Relaxed structures: Cu2CdGeSe4

Films of Cu2CdGeSe4 were cut with (010) or (110) faces. Each has the bulk's composition, and bare surfaces. Indices refer to the conventional cell of the ordered crystal (Pmn21). The in-plane lattice was held at the bulk's, and all atoms relaxed.

Cu2CdGeSe4 (Pmn21), relaxed in HSE06:
{"group": "Pmn2_1", "cell": {"a": 8.137, "b": 6.933, "c": 6.645}, "sites": [["Cd", "2a", 0, 0.6542, 0.5053], ["Cu", "4b", 0.2482, 0.8256, 0.0003], ["Ge", "2a", 0, 0.3246, 0.0055], ["Se", "2a", 0, 0.2979, 0.6471], ["Se", "2a", 0, 0.6546, 0.1042], ["Se", "4b", 0.2326, 0.1563, 0.1343]]}

Cu2CdGeSe4 (Pmn21), relaxed in PBEsol:
{"group": "Pmn2_1", "cell": {"a": 8.05, "b": 6.841, "c": 6.573}, "sites": [["Cd", "2a", 0, 0.6546, 0.5043], ["Cu", "4b", 0.2485, 0.8282, 0.0005], ["Ge", "2a", 0, 0.3269, 0.0058], ["Se", "2a", 0, 0.2936, 0.6394], ["Se", "2a", 0, 0.6665, 0.1027], ["Se", "4b", 0.2357, 0.1522, 0.139]]}

Cu2CdGeSe4 (Pmn21), relaxed in r2SCAN+rVV10:
{"group": "Pmn2_1", "cell": {"a": 8.066, "b": 6.849, "c": 6.591}, "sites": [["Cd", "2a", 0, 0.6551, 0.5042], ["Cu", "4b", 0.2485, 0.8273, 0.0001], ["Ge", "2a", 0, 0.3256, 0.0056], ["Se", "2a", 0, 0.2944, 0.6429], ["Se", "2a", 0, 0.6621, 0.1023], ["Se", "4b", 0.234, 0.1535, 0.138]]}

The (010) surface of Cu2CdGeSe4 (Pmn21), 13.7 Å film, relaxed in HSE06:
32
Lattice="6.646 0 0 0 8.1368 0 0 0 24.5705" pbc="T T F"
Se 0.396 0 6.105
Se 0.926 4.068 6.745
Cd 2.74 0 6.981
Ge 3.071 4.068 7.411
Cu 0.212 1.867 7.54
Cu 0.212 6.27 7.54
Se 4.316 2.116 7.644
Se 4.316 6.021 7.644
Se 0.96 1.89 9.908
Se 0.96 6.247 9.908
Cu 3.421 2.038 9.958
Cu 3.421 6.099 9.958
Se 4.376 0 10.904
Ge 0.121 0 11.087
Cd 0.109 4.068 11.205
Se 4.089 4.068 11.184
Se 0.766 0 13.387
Cd 3.432 0 13.366
Ge 3.444 4.068 13.483
Se 1.053 4.068 13.667
Cu 0.098 2.031 14.613
Cu 0.098 6.106 14.613
Se 4.283 2.178 14.663
Se 4.283 5.958 14.663
Se 0.993 1.952 16.926
Se 0.993 6.184 16.926
Cu 3.535 2.202 17.03
Cu 3.535 5.935 17.03
Ge 6.394 0 17.159
Cd 6.063 4.068 17.59
Se 4.249 0 17.826
Se 3.719 4.068 18.466

The (010) surface of Cu2CdGeSe4 (Pmn21), 13.7 Å film, relaxed in PBEsol:
32
Lattice="6.5728 0 0 0 8.0498 0 0 0 24.5705" pbc="T T F"
Se 0.354 0 6.248
Se 0.931 4.025 6.876
Cd 2.706 0 7.155
Cu 0.187 1.898 7.595
Cu 0.187 6.152 7.595
Se 4.346 2.044 7.656
Se 4.346 6.006 7.656
Ge 3.014 4.025 7.904
Se 0.96 1.89 9.896
Cu 3.381 2.065 9.874
Cu 3.381 5.985 9.874
Se 0.96 6.16 9.896
Se 4.252 0 10.862
Ge 0.102 0 11.105
Se 4.045 4.025 11.137
Cd 0.122 4.025 11.233
Cd 3.409 0 13.338
Se 0.759 0 13.434
Ge 3.389 4.025 13.465
Se 0.965 4.025 13.708
Cu 0.094 1.96 14.697
Se 4.247 2.135 14.674
Se 4.247 5.915 14.674
Cu 0.094 6.09 14.697
Ge 6.3 0 16.667
Se 1.06 1.981 16.914
Se 1.06 6.068 16.914
Cu 3.473 2.127 16.976
Cu 3.473 5.923 16.976
Cd 5.992 4.025 17.416
Se 4.217 0 17.695
Se 3.64 4.025 18.323

The (010) surface of Cu2CdGeSe4 (Pmn21), 13.7 Å film, relaxed in r2SCAN:
32
Lattice="6.6197 0 0 0 8.1055 0 0 0 24.5705" pbc="T T F"
Se 0.382 0 6.196
Se 0.952 4.053 6.8
Cd 2.75 0 7.068
Cu 0.185 1.913 7.544
Cu 0.185 6.193 7.544
Se 4.363 2.084 7.627
Se 4.363 6.021 7.627
Ge 3.033 4.053 7.792
Se 0.956 1.888 9.89
Cu 3.401 2.091 9.861
Cu 3.401 6.015 9.861
Se 0.956 6.218 9.89
Se 4.305 0 10.86
Ge 0.096 0 11.082
Cd 0.12 4.053 11.222
Se 4.066 4.053 11.172
Cd 3.429 0 13.349
Se 0.756 0 13.399
Ge 3.405 4.053 13.489
Se 0.995 4.053 13.711
Cu 0.091 1.962 14.709
Se 4.266 2.165 14.68
Se 4.266 5.941 14.68
Cu 0.091 6.143 14.709
Ge 6.342 0 16.779
Se 1.053 1.969 16.944
Se 1.053 6.137 16.944
Cu 3.494 2.14 17.027
Cu 3.494 5.965 17.027
Cd 6.06 4.053 17.503
Se 4.262 0 17.77
Se 3.692 4.053 18.375

The (010) surface of Cu2CdGeSe4 (Pmn21), 13.7 Å film, relaxed in r2SCAN+rVV10:
32
Lattice="6.5911 0 0 0 8.0662 0 0 0 24.5705" pbc="T T F"
Se 0.369 0 6.21
Se 0.948 4.033 6.82
Cd 2.723 0 7.114
Cu 0.189 1.898 7.572
Se 4.35 2.07 7.644
Se 4.35 5.996 7.644
Cu 0.189 6.168 7.572
Ge 3.019 4.033 7.822
Se 0.955 1.881 9.901
Cu 3.388 2.079 9.871
Cu 3.388 5.987 9.871
Se 0.955 6.185 9.901
Se 4.282 0 10.863
Ge 0.094 0 11.089
Cd 0.118 4.033 11.228
Se 4.049 4.033 11.172
Cd 3.413 0 13.343
Se 0.754 0 13.398
Ge 3.39 4.033 13.481
Se 0.987 4.033 13.708
Cu 0.093 1.954 14.7
Se 4.25 2.152 14.67
Se 4.25 5.914 14.67
Cu 0.093 6.112 14.7
Ge 6.315 0 16.748
Se 1.054 1.963 16.926
Se 1.054 6.103 16.926
Cu 3.485 2.135 16.998
Cu 3.485 5.931 16.998
Cd 6.019 4.033 17.457
Se 4.244 0 17.751
Se 3.665 4.033 18.36

The (110) surface of Cu2CdGeSe4 (Pmn21), 10.4 Å film, relaxed in HSE06:
32
Lattice="10.689 0 0 0 6.646 0 0 0 22.5555" pbc="T T F"
Se 9.232 3.999 6.459
Se 6.528 0.958 6.958
Cd 8.829 6.45 7.176
Cu 7.218 3.197 7.413
Se 2.16 4.139 7.69
Ge 0.013 3.424 8.245
Se 0.146 1.014 8.279
Cu 2.157 6.355 8.387
Se 5.732 4.37 8.849
Ge 5.908 0.103 9.082
Se 3.761 1.014 9.514
Cu 3.545 3.5 9.544
Cu 9.809 0.034 10.257
Se 9.938 4.242 10.362
Cd 7.406 3.402 10.67
Se 7.489 0.735 10.753
Se 2.859 4.058 11.803
Cd 2.942 0.079 11.886
Se 0.411 0.919 12.193
Cu 0.539 3.357 12.299
Cu 6.803 0.177 13.011
Se 6.587 4.337 13.041
Ge 4.44 3.426 13.473
Se 4.616 1.047 13.706
Cu 8.191 3.032 14.168
Ge 10.335 0.101 14.31
Se 10.202 4.337 14.277
Se 8.188 0.816 14.865
Cu 3.13 6.52 15.142
Cd 1.519 3.127 15.379
Se 3.82 4.281 15.597
Se 1.116 0.676 16.097

The (110) surface of Cu2CdGeSe4 (Pmn21), 10.4 Å film, relaxed in PBEsol:
32
Lattice="10.5646 0 0 0 6.5728 0 0 0 22.5555" pbc="T T F"
Se 9.064 3.937 6.556
Se 6.468 0.972 7.031
Cd 8.705 6.337 7.416
Cu 7.134 3.141 7.58
Se 2.151 4.132 7.696
Se 0.269 0.953 8.262
Ge 0.014 3.366 8.319
Cu 2.213 6.217 8.627
Se 5.581 4.288 8.861
Ge 5.828 0.108 9.156
Se 3.698 1.095 9.627
Cu 3.414 3.554 9.586
Cu 9.76 0.018 10.176
Se 9.847 4.223 10.452
Cd 7.334 3.357 10.605
Se 7.518 0.721 10.772
Se 2.709 4.008 11.783
Cd 2.894 0.07 11.95
Se 0.381 0.937 12.103
Cu 0.468 3.304 12.379
Se 6.529 4.381 12.928
Cu 6.813 0.268 12.97
Ge 4.4 3.395 13.399
Se 4.647 1.001 13.695
Cu 8.015 2.931 13.929
Ge 10.214 0.079 14.237
Se 9.959 4.24 14.294
Se 8.077 0.845 14.859
Cu 3.094 6.427 14.976
Cd 1.522 3.051 15.139
Se 3.76 4.258 15.524
Se 1.164 0.651 16

The (110) surface of Cu2CdGeSe4 (Pmn21), 10.4 Å film, relaxed in r2SCAN:
32
Lattice="10.638 0 0 0 6.6197 0 0 0 22.5555" pbc="T T F"
Se 9.156 3.962 6.498
Se 6.502 0.982 6.986
Cd 8.769 6.397 7.282
Cu 7.185 3.178 7.499
Se 2.164 4.154 7.701
Se 0.201 0.983 8.28
Ge 0.02 3.4 8.274
Cu 2.178 6.304 8.515
Se 5.664 4.333 8.846
Ge 5.871 0.106 9.108
Se 3.732 1.058 9.561
Cu 3.487 3.527 9.565
Cu 9.789 0.023 10.22
Se 9.91 4.244 10.403
Cd 7.384 3.381 10.64
Se 7.507 0.72 10.767
Se 2.792 4.03 11.789
Cd 2.915 0.071 11.916
Se 0.388 0.935 12.152
Cu 0.51 3.333 12.335
Cu 6.812 0.217 12.991
Se 6.567 4.368 12.994
Ge 4.428 3.416 13.447
Se 4.635 1.023 13.709
Cu 8.121 2.994 14.04
Ge 10.279 0.09 14.282
Se 10.098 4.293 14.275
Se 8.135 0.844 14.854
Cu 3.114 6.488 15.057
Cd 1.529 3.088 15.273
Se 3.797 4.292 15.569
Se 1.143 0.652 16.058

The (110) surface of Cu2CdGeSe4 (Pmn21), 10.4 Å film, relaxed in r2SCAN+rVV10:
32
Lattice="10.5817 0 0 0 6.5911 0 0 0 22.5555" pbc="T T F"
Se 9.1 3.943 6.521
Se 6.449 0.977 7.007
Cd 8.708 6.364 7.341
Cu 7.14 3.163 7.534
Se 2.16 4.132 7.695
Se 0.224 0.974 8.268
Ge 0.024 3.38 8.285
Cu 2.186 6.257 8.561
Se 5.612 4.319 8.857
Ge 5.83 0.111 9.13
Se 3.707 1.07 9.6
Cu 3.443 3.532 9.585
Cu 9.757 0.016 10.198
Se 9.869 4.224 10.413
Cd 7.35 3.367 10.617
Se 7.49 0.72 10.758
Se 2.754 4.016 11.798
Cd 2.894 0.072 11.938
Se 0.375 0.928 12.143
Cu 0.487 3.312 12.357
Cu 6.801 0.237 12.97
Se 6.538 4.366 12.955
Ge 4.414 3.407 13.426
Se 4.633 1.024 13.699
Cu 8.058 2.962 13.995
Ge 10.22 0.084 14.271
Se 10.02 4.269 14.287
Se 8.084 0.836 14.861
Cu 3.104 6.458 15.021
Cd 1.536 3.068 15.215
Se 3.795 4.272 15.548
Se 1.145 0.647 16.035
